Crystal record: MnFeCo6Ga4 (I4/mmm)

This crystal was derived from FeCo3Ga2 (P4/mmm) by replacing 50% of the Fe by Mn in an ordered pattern.

How was it computed?
The geometry is from PBEsol (VASP, 500 eV cutoff) under symmetry constraints. Values from the machine-learned potential PET-OMat-S follow a separate relaxation.

Computing times, on virtual CPUs of a shared Intel Xeon server
Method | k-points | One run
PBEsol (VASP) | 8×8×8 | not given
MS2 (GPAW) | 8×8×8 | 46 min on 8 CPUs
TM (VASP) | 8×8×8 | not given
PET-OMat-S | n/a | under 1 s on 1 CPU
PBEsol+DMFT (w2dynamics) | 10×10×10 | not given
One run is the wall time to compute the 12-atom cell from scratch, at fixed geometry with those k-points, plus any analysis of its bands, orbitals and charges, which differs between methods. DMFT's k-points and times are for primitive cells, which can have fewer atoms, and one run covers its bands and all the iterations of its loop.

The formation energy's elemental references include antiferromagnetic fcc Mn. The anisotropy is the energy with the spins across an axis, as a mean over such directions, less that with them along it. Here that axis is the crystal's main axis of symmetry. It is the spin-orbit part alone, with no dipolar or shape energy, for a perfectly ordered crystal at 0 K, from the magnetic force theorem on a finer k-mesh than the one listed (in the first method, 16×16×16). In tests on 17 metals, PBEsol gave the measured sign for 16, but came within a factor of two for only 10. The spins were started parallel, and another order may lie lower.

Where are the atoms?
The crystal is tetragonal (I4/mmm). Its primitive cell in POSCAR format:
MnFeCo6Ga4
1.0
-2.849 2.849 0
-2.849 -2.849 0
2.849 0 8.3923
Mn Fe Co Ga
1 1 6 4
Direct
0 0 0
0.5 0.5 0
0.25 0.75 0.5
0.75 0.25 0.5
0.0808 0.5808 0.1616
0.5808 0.0808 0.1616
0.4192 0.9192 0.8384
0.9192 0.4192 0.8384
0.1645 0.1645 0.3289
0.6645 0.6645 0.3291
0.3355 0.3355 0.6709
0.8355 0.8355 0.6711

What is known of its stability?
At 0 K, PET-OMat-S finds no imaginary vibration in a supercell of 48 atoms.

What does the calculation predict?
Property | Method and value
Formation energy (eV/atom) | PBEsol gives −0.241, PET-OMat-S gives −0.211
Spin moment per atom (μB) | PBEsol gives 0.79
Volume per atom (Å³) | PBEsol gives 11.35, PET-OMat-S gives 11.87
Magnetocrystalline anisotropy (positive for an easy axis), in meV/atom | PBEsol gives 0.034

It has no band gap in PBEsol, and the states at the Fermi level are mainly Co d. Dynamical mean-field theory (PBEsol+DMFT in w2dynamics; U = 7.3 eV and J = 0.88 eV on Co d; U = 6.6 eV and J = 0.82 eV on Fe d; U = 6 eV and J = 0.76 eV on Mn d) describes the paramagnet at 600 K. Such results depend on U and J. The paramagnet is a bad metal, in which d electrons of Mn and Fe scatter too strongly to form quasiparticles, so it has no mass enhancement. It has unscreened d moments of up to 3.3 μB.